Computed properties of Ag2ZnPbO4 (I-4)

This crystal was modelled from Ag2ZnSnS4 (I-4) by replacing Sn by Pb, then replacing S by O.

How was it computed?
r2SCAN: meta-GGA DFT, gave the structure
HSE06: hybrid DFT, relaxed for itself
PBEsol: plane-wave DFT, relaxed for itself
SevenNet-0: machine-learned potential, relaxed for itself

Computing times, on virtual CPUs of a shared AMD EPYC server
Method | k-points | One run
r2SCAN | 7×7×7 | 67 s on 1 CPU
PBEsol | 7×7×7 | 46 s on 1 CPU
r2SCAN (second run) | 7×7×7 | 46 s on 1 CPU
HSE06 | 7×7×7 | 66 s on 6 CPUs
SevenNet-0 | n/a | under 1 s on 1 CPU
One run is the wall time to compute the 8-atom cell from scratch, at fixed geometry with those k-points, plus any analysis of its bands, orbitals and charges, which differs between methods.

Spin-orbit coupling is left out of the properties listed below, though the crystal holds Pb.

Where are the atoms?
Tetragonal, I-4 (No. 82), with a = 5.330 Å, c = 8.689 Å
O 8g (0.200, 0.238, 0.381)
Zn 2b (0, 0, 1/2)
Ag 2a (0, 0, 0), 2d (1/2, 0, 1/4)
Pb 2c (0, 1/2, 1/4)

Zn has 4 O at 1.95 Å; Ag has 4 O at 2.34 to 2.36 Å; Pb has 4 O at 2.09 Å.

What does the calculation predict?
Band gap (eV): r2SCAN gives 0.00, HSE06 gives 0.33, PBEsol gives 0.00
Formation energy (eV/atom): r2SCAN gives −0.717, HSE06 gives −0.588, PBEsol gives −0.594, SevenNet-0 gives −0.645
Volume per atom (Å³): r2SCAN gives 15.43, HSE06 gives 15.81, PBEsol gives 15.25, SevenNet-0 gives 16.40
Harmonic-mean electron mass (m_e): HSE06 gives 0.122
Highest TO phonon at Γ (cm⁻¹): r2SCAN gives 549, PBEsol gives 516, SevenNet-0 gives 489

It has no band gap in r2SCAN.

What is known of its stability?
At 0 K, r2SCAN finds no imaginary vibration at the zone centre, though SevenNet-0 finds it unstable against strain.